Magnetic moments of PbCoBO4 (Pnma)

The starting structure is that of PbAlBO4 (Pnma), with Al replaced by Co.

Method
VASP relaxed the atoms and the lattice in PBE+U, with PBE PAW potentials (B, O, Co, Pb_d), a 520 eV cutoff, Gaussian smearing of 0.05 eV, U = 3.32 eV on Co d and 3×4×3 k-points along the computed cell's own vectors. r2SCAN was run once at that geometry, with no U, from the same starting spins. The spins are collinear and spin–orbit coupling is left out, so no moment has an orbital part. An atom's moment is the part within a sphere round it, so the atoms' moments needn't add up to the cell's.

Computing times, on virtual CPUs of a shared Intel Xeon server
Method | k-points | Work | Runs | Total CPU time
PBE+U (VASP) | 3×4×3 | 1 cell of 28 atoms, relaxed | 19 | 17 h
r2SCAN (VASP) | 3×4×3 | 1 cell of 28 atoms, fixed geometry | 1 | 62 min
A total includes any relaxation, mostly from another method's geometry, and further runs for band edges, spin states, other properties or references, whose cells and meshes can differ.

The PBE+U formation energy is against the pure elements, each relaxed by the same method but with no U on Co. It includes the fitted corrections of Wang et al. (2021) that the Materials Project uses: −0.687 eV for each O and −1.638 eV for each Co. In a test on known compounds, such values lay typically 0.05 eV per atom from measured enthalpies, and over 0.18 in one case of ten. It doesn't show whether the crystal is stable against other compounds.

Structure
The crystal is orthorhombic, Pnma (No. 62), with a = 6.961 Å, b = 5.849 Å, c = 7.993 Å. These and the sites are of the conventional cell, and the computed one has 28 atoms.

Element | Site | Position | Spin moment in PBE+U (μB) | Spin moment in r2SCAN (μB)
B | 4c | 0.2706, 1/4, 0.2432 | 0.00 | 0.00
O | 8d | 0.3242, 0.0432, 0.3133 | 0.00 | 0.00
O | 4c | 0.1032, 3/4, 0.1178 | 0.00 | 0.00
O | 4c | 0.1619, 1/4, 0.0955 | 0.00 | 0.00
Co | 4a | 0, 0, 0 | 0.00 | 0.00
Pb | 4c | 0.0585, 1/4, 0.6309 | 0.00 | 0.00

Results
Property | Method and value
Net spin moment of the 28-atom cell | PBE+U gives 0.00 μB, r2SCAN gives 0.00 μB
Formation energy | PBE+U gives −1.927 eV/atom
Volume | PBE+U gives 11.62 Å³ per atom

In PBE+U the state given has no atom with a moment of 0.1 μB or more, and a gap at the computed k-points. Its spins started with sizes of 0.6 μB on Co. The crystal was first relaxed from a start with parallel spins, and two other patterns of signs were then tried at that geometry. Both ended with much the same moments as the first. An order that wasn't tried may lie lower. The same was done from high starting moments on Co, which ended 7 meV per atom higher, with up to 3.0 μB on Co. The relaxation kept the symmetry of the atoms and their starting spins. Any distortions of under 0.02 Å were then averaged out.